Crystal record: LiYS2 (I-42d)

This crystal was built from AgInS2 (I-42d) by replacing Ag by Li, then replacing In by Y.

Method
The geometry is from r2SCAN (our DFT code, 500 eV cutoff) under symmetry constraints. Single-point runs followed with G0W0@r2SCAN (VASP). Values from PBEsol (our DFT code) follow a separate relaxation.

Computing times, on virtual CPUs of a shared AMD EPYC server
Method | k-points | One run
r2SCAN (our DFT code) | 6×6×6 | 40 s on 1 CPU
PBEsol (our DFT code) | 6×6×6 | 32 s on 1 CPU
r2SCAN+rVV10 (our DFT code) | 6×6×6 | 30 s on 1 CPU
HISS (our DFT code) | 3×3×3 | 34 s on 1 CPU
HSE06 (our DFT code) | 3×3×3 | 33 s on 1 CPU
G0W0@r2SCAN (VASP) | 4×4×4 | not given
QSGW (VASP) | 2×2×2 | not given
G0W0+BSE (VASP) | 6×6×6 | not given
One run is the wall time to compute the 8-atom cell from scratch, at fixed geometry with those k-points, plus any analysis of its bands, orbitals and charges, which differs between methods. The time of a method with +BSE in its name includes its semilocal bands and screening, but not the run whose gap it borrows.

The G0W0@r2SCAN gap is rough, as its basis and k-mesh aren't fully converged. The formation energy's elemental references include the S8 molecule.

Structure
The crystal is tetragonal (I-42d). Its primitive cell in fractional coordinates:
a, b, c = 7.354, 7.354, 7.354 Å; α, β, γ = 133.7°, 133.7°, 67.56°
S 0.6405 0.625 0.5155
S 0.375 0.8905 0.0155
S 0.1095 0.125 0.4845
S 0.875 0.3595 0.9845
Li 0.75 0.25 0.5
Li 0 0 0
Y 0.25 0.75 0.5
Y 0.5 0.5 0

Properties
Band gap (eV): r2SCAN gives 3.32, G0W0@r2SCAN gives 4.72, PBEsol gives 2.83
Formation energy (eV/atom): r2SCAN gives −1.915, PBEsol gives −1.658
Volume per atom (Å³): r2SCAN gives 25.55, PBEsol gives 24.77
Mean static permittivity: r2SCAN gives 7.0, PBEsol gives 7.4
Bulk modulus (GPa): PBEsol gives 33
Harmonic-mean electron mass (m_e): r2SCAN gives 0.818, PBEsol gives 0.792

In r2SCAN the gap is indirect; the valence edge is mainly S p; the conduction edge is mainly Y d. QSGW tends to overestimate gaps. The self-consistent QSGW in the program VASP gives a band gap of 5.19 eV. Excitons were added by the Bethe-Salpeter equation (G0W0+BSE, in VASP), on r2SCAN bands moved rigidly to the gap of G0W0@r2SCAN. In tests, such excitons' binding energies lay 10 to 90% above those of published calculations. The ions are held still. In a polar crystal their screening weakens the real binding, at times severalfold if it is well under 1 eV. The equation's k-mesh and limited bands can put its refractive index 5% off, or 10% near the absorption edge. Too narrow a borrowed gap puts the excitons too low by as much, and an index too high. In G0W0+BSE, the lowest direct exciton's binding energy is 0.60 eV, the lowest bright exciton's energy is 4.34 eV and the mean refractive index at 589 nm is 2.11. The binding energy counts from the smallest direct gap, and that exciton is bright.

Stability
At 0 K, r2SCAN finds no imaginary vibration at the zone centre.